YScAlN3 (Pmmm)

This crystal was built from YSc2N3 (Pmmm; itself made from ScN by substitution) by replacing 50% of the Sc by Al in an ordered pattern.

We optimised the atoms and lattice with plane-wave PBE in VASP, keeping the symmetry. We then ran the hybrid HSE06 (VASP) on the result. For comparison we relaxed it with the machine-learned potential PET-OMat-S.

Computing times, on virtual CPUs of a shared server
Method | k-points | One run
PBE (VASP) | 7×5×3 | not given
r2SCAN (Quantum ESPRESSO) | 7×5×3 | 3.7 min on 6 CPUs
HSE06 (VASP) | 4×3×2 | not given
PET-OMat-S | n/a | under 1 s on 1 CPU
One run is the wall time to compute the 12-atom cell from scratch, at fixed geometry with those k-points, plus any analysis of its bands, orbitals and charges, which differs between methods.

A machine-learned potential finds that this structure, once disturbed, distorts and gains at least 13 meV per atom.

data_YScAlN3
_symmetry_space_group_name_H-M 'Pmmm'
_symmetry_Int_Tables_number 47
_cell_length_a 3.177
_cell_length_b 4.663
_cell_length_c 9.548
_cell_angle_alpha 90
_cell_angle_beta 90
_cell_angle_gamma 90
loop_
_atom_site_label
_atom_site_fract_x
_atom_site_fract_y
_atom_site_fract_z
N1 0 0.5 0
N2 0.5 0 0.1584
N3 0 0.5 0.3555
N4 0.5 0 0.5
Al1 0 0 0
Sc1 0 0 0.3402
Al2 0.5 0.5 0.5
Y1 0.5 0.5 0.1715

Y has 6 N at 2.28 to 2.37 Å; Sc has 6 N at 2.20 to 2.35 Å; Al has 6 N at 2.10 to 2.33 Å.

At 0 K, PBE finds it unstable, with imaginary vibration at the zone centre (down to 264i cm⁻¹).

Property | Method and value
Band gap (eV) | PBE gives 0.55, HSE06 gives 1.59
Formation energy (eV/atom) | PBE gives −1.399, PET-OMat-S gives −1.459
Volume per atom (Å³) | PBE gives 11.79, PET-OMat-S gives 11.77
Bulk modulus (GPa) | PBE gives 184, PET-OMat-S gives 184
Harmonic-mean hole mass (m_e) | PBE gives 0.41
Shear modulus (GPa) | PBE gives 113, PET-OMat-S gives 115

In PBE the gap is direct; the valence edge is mainly N p; the conduction edge is mainly Sc d and Y d.